Relaxed structures: TiSi

The amount of Ge in TiSi was varied, by putting it in place of one Si atom in cells of 32, 16 and 8 atoms. In each cell the atoms and the lattice relaxed.

Ge substituting for Si in TiSi (Pnma), 6.25% Ge, relaxed in PBE (GPAW):
32
Lattice="-6.5516 0 -5.0178 6.5535 0 -5.0202 0.0009 -7.3107 -5.019" pbc="T T T"
Si 0.294 -6.397 -11.814
Si -2.988 -6.397 -10.773
Ge 3.593 -6.397 -10.817
Ti -1.152 -4.572 -10.683
Ti -5.4 -6.397 -9.39
Ti 1.151 -6.397 -9.388
Ti 1.15 -2.735 -9.394
Si -3.567 -4.571 -9.302
Si 2.978 -4.549 -9.285
Si -0.283 -4.567 -8.261
Si 6.259 -4.57 -8.259
Si -0.294 -0.913 -8.257
Ti -2.096 -6.397 -8.219
Ti 4.43 -6.397 -8.164
Ti -2.12 -2.747 -8.171
Ti 4.433 -2.736 -8.172
Ti 2.119 -4.569 -6.876
Ti -4.445 -4.547 -6.888
Ti -4.434 -0.914 -6.874
Ti 2.108 -0.936 -6.889
Si 0.289 -6.397 -6.795
Si -6.263 -2.743 -6.797
Si 0.289 -2.74 -6.798
Si 3.567 -2.743 -5.75
Ti -1.131 -4.545 -5.658
Si -2.986 -2.74 -5.749
Ti -1.153 -0.911 -5.664
Ti 5.421 -0.938 -5.659
Ti 1.149 -2.748 -4.375
Si -3.568 -0.912 -4.283
Si 2.977 -0.934 -4.266
Si -0.284 -0.916 -3.242

Ge substituting for Si in TiSi (Pnma), 12.5% Ge, relaxed in PBE (GPAW):
16
Lattice="-0.0014 3.6658 5.0261 -0.0014 -3.6658 5.0261 6.5578 0 -0.0019" pbc="T T T"
Si 6.268 -0.92 1.783
Ti 4.461 0.916 1.823
Ti 2.103 -0.938 3.162
Si 0.29 0.916 3.246
Ge 3.591 0.916 4.247
Si 3.565 -2.749 4.293
Ti 5.424 -0.939 4.385
Ti 5.424 2.772 4.385
Ti 1.142 -2.749 5.67
Ti 1.144 0.916 5.678
Si 2.975 -0.933 5.782
Si 2.975 2.766 5.782
Si 6.267 -0.912 6.809
Ti 4.428 0.916 6.903
Ti 2.101 -0.895 8.188
Si 0.282 0.916 8.268

Ge substituting for Si in TiSi (Pnma), 25% Ge, relaxed in PBE (GPAW):
8
Lattice="0 3.6774 0 -0.0033 0 5.0403 6.5873 0 -0.0044" pbc="T T T"
Ti 1.142 0.919 0.651
Si 2.977 2.758 0.783
Ti 4.481 0.919 1.836
Si 6.296 2.758 1.79
Ti 2.085 2.758 3.174
Si 0.284 0.919 3.251
Ge 3.602 0.919 4.258
Ti 5.469 2.758 4.401
